Relaxed structures: Cu2CaO2

The amount of N in Cu2CaO2 was varied, by putting it in place of one O atom in cells of 20 and 10 atoms. In each cell the atoms and the lattice relaxed.

N substituting for O in Cu2CaO2 (I41/amd), 12.5% N, spin-polarized, relaxed in PBE (GPAW):
20
Lattice="-3.7889 0.0675 -4.7933 3.765 -0.0675 -4.8122 0.135 -7.5368 -0.0003" pbc="T T T"
Ca -0.881 -4.694 -8.37
O 0.871 -6.5 -8.294
Cu 0.107 -1.867 -7.172
O -0.875 -4.694 -6.089
Ca 1.036 -6.622 -6.017
Ca -2.785 -2.766 -6.008
O 2.902 -4.761 -5.883
O -0.942 -0.925 -5.943
Cu 3.827 -7.602 -4.861
Cu 1.983 -1.92 -4.856
Cu -1.856 -5.603 -4.788
Cu 0.113 -3.785 -4.793
O 0.982 -6.635 -3.695
O -2.72 -2.753 -3.686
Ca -0.937 -0.925 -3.663
O 1.157 -2.955 -3.491
Cu 1.791 -0.051 -2.373
Cu 0.048 -5.715 -2.349
Cu -1.78 -3.673 -2.344
N -0.931 -0.925 -1.383

N substituting for O in Cu2CaO2 (I41/amd), 25% N, spin-polarized, relaxed in PBE (GPAW):
10
Lattice="3.8391 -3.8391 -0.0096 3.6566 3.6566 -0.0091 -3.7357 0.0912 4.8569" pbc="T T T"
O 4.665 0.823 1.128
Ca 2.837 -1.005 1.178
O 0.917 0.914 1.308
Cu 1.934 -3.756 2.501
Cu 0.089 -1.911 2.505
N 2.842 -1.005 3.474
Ca 0.923 0.914 3.614
O -0.905 -0.914 3.736
Cu 1.949 -1.902 4.799
Cu 3.742 -0.109 4.794
